Relaxed structures: AuScZn2

In AuScZn2, every Sc atom was replaced by Li or Ag. Each began in the structure of AuScZn2, and the atoms and the lattice relaxed within its symmetry.

AuScZn2 (Fm-3m), relaxed in vdW-DF-cx (VASP):
{"group": "Fm-3m", "cell": {"a": 6.336}, "sites": [["Au", "4a", 0, 0, 0], ["Sc", "4b", 0, 0, 0.5], ["Zn", "8c", 0.25, 0.25, 0.25]]}

AuScZn2 (Fm-3m), relaxed in revTPSS (VASP):
{"group": "Fm-3m", "cell": {"a": 6.28}, "sites": [["Au", "4a", 0, 0, 0], ["Sc", "4b", 0, 0, 0.5], ["Zn", "8c", 0.25, 0.25, 0.25]]}

AuLiZn2 (Fm-3m), relaxed in PBE (GPAW):
{"group": "Fm-3m", "cell": {"a": 6.232}, "sites": [["Au", "4a", 0, 0, 0], ["Li", "4b", 0, 0, 0.5], ["Zn", "8c", 0.25, 0.25, 0.25]]}

AuLiZn2 (Fm-3m), relaxed in vdW-DF-cx (VASP):
{"group": "Fm-3m", "cell": {"a": 6.153}, "sites": [["Au", "4a", 0, 0, 0], ["Li", "4b", 0, 0, 0.5], ["Zn", "8c", 0.25, 0.25, 0.25]]}

AuLiZn2 (Fm-3m), relaxed in revTPSS (VASP):
{"group": "Fm-3m", "cell": {"a": 6.066}, "sites": [["Au", "4a", 0, 0, 0], ["Li", "4b", 0, 0, 0.5], ["Zn", "8c", 0.25, 0.25, 0.25]]}

AuAgZn2 (Fm-3m), relaxed in vdW-DF-cx (VASP):
{"group": "Fm-3m", "cell": {"a": 6.262}, "sites": [["Ag", "4b", 0, 0, 0.5], ["Au", "4a", 0, 0, 0], ["Zn", "8c", 0.25, 0.25, 0.25]]}

AuAgZn2 (Fm-3m), relaxed in revTPSS (VASP):
{"group": "Fm-3m", "cell": {"a": 6.196}, "sites": [["Ag", "4b", 0, 0, 0.5], ["Au", "4a", 0, 0, 0], ["Zn", "8c", 0.25, 0.25, 0.25]]}

AuLiZn2 (Fm-3m), held on the lattice of AuScZn2, relaxed in PBE (GPAW):
{"group": "Fm-3m", "cell": {"a": 6.425}, "sites": [["Au", "4a", 0, 0, 0], ["Li", "4b", 0, 0, 0.5], ["Zn", "8c", 0.25, 0.25, 0.25]]}

AuLiZn2 (Fm-3m), held on the lattice of AuScZn2, relaxed in vdW-DF-cx (VASP):
{"group": "Fm-3m", "cell": {"a": 6.336}, "sites": [["Au", "4a", 0, 0, 0], ["Li", "4b", 0, 0, 0.5], ["Zn", "8c", 0.25, 0.25, 0.25]]}

AuLiZn2 (Fm-3m), held on the lattice of AuScZn2, relaxed in revTPSS (VASP):
{"group": "Fm-3m", "cell": {"a": 6.28}, "sites": [["Au", "4a", 0, 0, 0], ["Li", "4b", 0, 0, 0.5], ["Zn", "8c", 0.25, 0.25, 0.25]]}
